Relaxed structures: TaRh

In TaRh, one Ta atom in 12 (site 1 of 2) was replaced by Ti, Zr or W. All runs used one cell of 24 atoms, in which the atoms and the lattice relaxed.

Ti substituting for Ta (site 1 of 2) in TaRh (Pmma), 1 in 12, relaxed in r2SCAN:
{"group": "Amm2", "cell": {"a": 13.652, "b": 5.716, "c": 9.583}, "sites": [["Rh", "4d", 0, 0.2498, 0.2756], ["Rh", "4e", 0.5, 0.2496, 0.7273], ["Rh", "8f", 0.1661, 0.2494, 0.0882], ["Rh", "8f", 0.3309, 0.2494, 0.9092], ["Ta", "2a", 0, 0, 0.5369], ["Ta", "2b", 0.5, 0, 0.469], ["Ta", "2b", 0.5, 0, 0.9699], ["Ta", "4c", 0.1639, 0, 0.8387], ["Ta", "4c", 0.1651, 0, 0.3378], ["Ta", "4c", 0.3355, 0, 0.1596], ["Ta", "4c", 0.3357, 0, 0.6583], ["Ti", "2a", 0, 0, 0.0398]]}

Ti substituting for Ta (site 1 of 2) in TaRh (Pmma), 1 in 12, relaxed in PBEsol:
{"group": "Amm2", "cell": {"a": 13.581, "b": 5.683, "c": 9.537}, "sites": [["Rh", "4d", 0, 0.2499, 0.2733], ["Rh", "4e", 0.5, 0.2496, 0.7289], ["Rh", "8f", 0.1663, 0.2493, 0.0878], ["Rh", "8f", 0.3312, 0.2495, 0.9101], ["Ta", "2a", 0, 0, 0.5329], ["Ta", "2b", 0.5, 0, 0.4716], ["Ta", "2b", 0.5, 0, 0.9725], ["Ta", "4c", 0.1636, 0, 0.8382], ["Ta", "4c", 0.165, 0, 0.3373], ["Ta", "4c", 0.335, 0, 0.1607], ["Ta", "4c", 0.3351, 0, 0.6596], ["Ti", "2a", 0, 0, 0.0358]]}

Ti substituting for Ta (site 1 of 2) in TaRh (Pmma), 1 in 12, relaxed in HSE06:
{"group": "Amm2", "cell": {"a": 13.623, "b": 5.698, "c": 9.577}, "sites": [["Rh", "4d", 0, 0.2499, 0.2762], ["Rh", "4e", 0.5, 0.2494, 0.727], ["Rh", "8f", 0.1659, 0.2495, 0.0888], ["Rh", "8f", 0.33, 0.2493, 0.9081], ["Ta", "2a", 0, 0, 0.5398], ["Ta", "2b", 0.5, 0, 0.4664], ["Ta", "2b", 0.5, 0, 0.9683], ["Ta", "4c", 0.1636, 0, 0.8397], ["Ta", "4c", 0.165, 0, 0.3379], ["Ta", "4c", 0.3365, 0, 0.1584], ["Ta", "4c", 0.3372, 0, 0.657], ["Ti", "2a", 0, 0, 0.0454]]}

Zr substituting for Ta (site 1 of 2) in TaRh (Pmma), 1 in 12, relaxed in r2SCAN:
{"group": "Amm2", "cell": {"a": 13.713, "b": 5.74, "c": 9.625}, "sites": [["Rh", "4d", 0, 0.2491, 0.7768], ["Rh", "4e", 0.5, 0.2485, 0.2274], ["Rh", "8f", 0.1705, 0.2482, 0.5892], ["Rh", "8f", 0.3321, 0.2498, 0.409], ["Ta", "2a", 0, 0, 0.5403], ["Ta", "2b", 0.5, 0, 0.4702], ["Ta", "2b", 0.5, 0, 0.9677], ["Ta", "4c", 0.1631, 0, 0.3396], ["Ta", "4c", 0.1698, 0, 0.8347], ["Ta", "4c", 0.3359, 0, 0.161], ["Ta", "4c", 0.3382, 0, 0.6578], ["Zr", "2a", 0, 0, 0.0342]]}

Zr substituting for Ta (site 1 of 2) in TaRh (Pmma), 1 in 12, relaxed in PBEsol:
{"group": "Amm2", "cell": {"a": 13.64, "b": 5.706, "c": 9.577}, "sites": [["Rh", "4d", 0, 0.2486, 0.7748], ["Rh", "4e", 0.5, 0.2488, 0.229], ["Rh", "8f", 0.1703, 0.2481, 0.5885], ["Rh", "8f", 0.3324, 0.2498, 0.4099], ["Ta", "2a", 0, 0, 0.5355], ["Ta", "2b", 0.5, 0, 0.4724], ["Ta", "2b", 0.5, 0, 0.9712], ["Ta", "4c", 0.1632, 0, 0.3384], ["Ta", "4c", 0.1694, 0, 0.8344], ["Ta", "4c", 0.3354, 0, 0.1619], ["Ta", "4c", 0.3378, 0, 0.659], ["Zr", "2a", 0, 0, 0.0319]]}

Zr substituting for Ta (site 1 of 2) in TaRh (Pmma), 1 in 12, relaxed in HSE06:
{"group": "Amm2", "cell": {"a": 13.686, "b": 5.72, "c": 9.617}, "sites": [["Rh", "4d", 0, 0.2498, 0.7776], ["Rh", "4e", 0.5, 0.2483, 0.2268], ["Rh", "8f", 0.1706, 0.2485, 0.5903], ["Rh", "8f", 0.3313, 0.2497, 0.4076], ["Ta", "2a", 0, 0, 0.5452], ["Ta", "2b", 0.5, 0, 0.4686], ["Ta", "2b", 0.5, 0, 0.9642], ["Ta", "4c", 0.1624, 0, 0.3407], ["Ta", "4c", 0.1696, 0, 0.8358], ["Ta", "4c", 0.3373, 0, 0.1598], ["Ta", "4c", 0.3391, 0, 0.6562], ["Zr", "2a", 0, 0, 0.0362]]}

W substituting for Ta (site 1 of 2) in TaRh (Pmma), 1 in 12, relaxed in r2SCAN:
{"group": "Amm2", "cell": {"a": 13.672, "b": 5.678, "c": 9.617}, "sites": [["Rh", "4d", 0, 0.2477, 0.2675], ["Rh", "4e", 0.5, 0.248, 0.7266], ["Rh", "8f", 0.1673, 0.2497, 0.0899], ["Rh", "8f", 0.332, 0.2499, 0.9123], ["Ta", "2a", 0, 0, 0.524], ["Ta", "2b", 0.5, 0, 0.4666], ["Ta", "2b", 0.5, 0, 0.971], ["Ta", "4c", 0.1582, 0, 0.8442], ["Ta", "4c", 0.1662, 0, 0.3384], ["Ta", "4c", 0.3328, 0, 0.6652], ["Ta", "4c", 0.335, 0, 0.1616], ["W", "2a", 0, 0, 0.0227]]}

W substituting for Ta (site 1 of 2) in TaRh (Pmma), 1 in 12, relaxed in PBEsol:
{"group": "Amm2", "cell": {"a": 13.597, "b": 5.648, "c": 9.571}, "sites": [["Rh", "4d", 0, 0.2478, 0.2664], ["Rh", "4e", 0.5, 0.2484, 0.7289], ["Rh", "8f", 0.1667, 0.2492, 0.0888], ["Rh", "8f", 0.3321, 0.2499, 0.9129], ["Ta", "2a", 0, 0, 0.5218], ["Ta", "2b", 0.5, 0, 0.4708], ["Ta", "2b", 0.5, 0, 0.9739], ["Ta", "4c", 0.1595, 0, 0.8421], ["Ta", "4c", 0.1665, 0, 0.3377], ["Ta", "4c", 0.3329, 0, 0.6653], ["Ta", "4c", 0.335, 0, 0.1624], ["W", "2a", 0, 0, 0.0206]]}

W substituting for Ta (site 1 of 2) in TaRh (Pmma), 1 in 12, relaxed in HSE06:
{"group": "Amm2", "cell": {"a": 13.659, "b": 5.657, "c": 9.602}, "sites": [["Rh", "4d", 0, 0.2479, 0.2688], ["Rh", "4e", 0.5, 0.2471, 0.7248], ["Rh", "8f", 0.1682, 0.2499, 0.5917], ["Rh", "8f", 0.3316, 0.2497, 0.9106], ["Ta", "2a", 0, 0, 0.5266], ["Ta", "2b", 0.5, 0, 0.4612], ["Ta", "2b", 0.5, 0, 0.9683], ["Ta", "4c", 0.1557, 0, 0.8473], ["Ta", "4c", 0.1657, 0, 0.3391], ["Ta", "4c", 0.3331, 0, 0.6642], ["Ta", "4c", 0.3356, 0, 0.1601], ["W", "2a", 0, 0, 0.0262]]}
